Trigonal Ag2V2TiSe6 from first principles

This crystal was built from Ag2Cr2TiSe6 (C2/m) by replacing Cr by V.

Method
Structure relaxed by PBEsol in the program VASP. Also run on that structure: r2SCAN (GPAW). Relaxed separately: the machine-learned potential MACE-MPA-0.

Computing times, on virtual CPUs of a shared AMD EPYC server
Method | k-points | One run
PBEsol (VASP) | 7×7×7 | not given
r2SCAN (GPAW) | 7×7×7 | 94 min on 8 CPUs
HSE06 (VASP) | 4×4×4 | not given
MACE-MPA-0 | n/a | under 1 s on 1 CPU
PBEsol+DMFT (w2dynamics) | 6×6×6 | not given
One run is the wall time to compute the 11-atom cell from scratch, at fixed geometry with those k-points, plus any analysis of its bands, orbitals and charges, which differs between methods. DMFT's k-points and times are for primitive cells, which can have fewer atoms, and one run covers its bands and all the iterations of its loop.

A machine-learned potential finds that this structure, once disturbed, distorts and gains at least 40 meV per atom. The density of states is a broadened average over interpolated bands, and can be 20% or more from the value at the Fermi level itself. The spins were started parallel, and another order may lie lower.

Structure
data_Ag2V2TiSe6
_symmetry_space_group_name_H-M 'P-31m'
_symmetry_Int_Tables_number 162
_cell_length_a 6.148
_cell_length_b 6.148
_cell_length_c 6.665
_cell_angle_alpha 90
_cell_angle_beta 90
_cell_angle_gamma 120
loop_
_atom_site_label
_atom_site_fract_x
_atom_site_fract_y
_atom_site_fract_z
Ti1 0 0 0.5
V1 0.3333 0.6667 0.5
Se1 0 0.669 0.2748
Ag1 0.3333 0.6667 0

Stability
At 0 K, MACE-MPA-0 finds it unstable, with imaginary vibration at the zone centre (down to 59i cm⁻¹).

Properties
Method | Formation energy (eV/atom) | Spin moment per atom (μB) | Volume per atom (Å³) | Density of states within 0.4 eV of E_F (states/eV per atom)
PBEsol | −0.600 | 0.34 | 19.84 | 0.61
MACE-MPA-0 | −0.608 | n/a | 21.15 | n/a
r2SCAN | n/a | 0.37 | n/a | 0.39

It has no band gap in PBEsol, and the states at the Fermi level are mainly V d. Dynamical mean-field theory (PBEsol+DMFT in w2dynamics; U = 3.7 eV and J = 0.57 eV on Ti d; U = 4.9 eV and J = 0.64 eV on V d; a static U of 3 eV on Se p) describes the paramagnet at 600 K. Such results depend on U and J, and some true Mott insulators stay metals. The paramagnet is a metal whose quasiparticles are damped, so its mass enhancement is rough. It has a mass enhancement of 3.6 and unscreened d moments of up to 2.0 μB.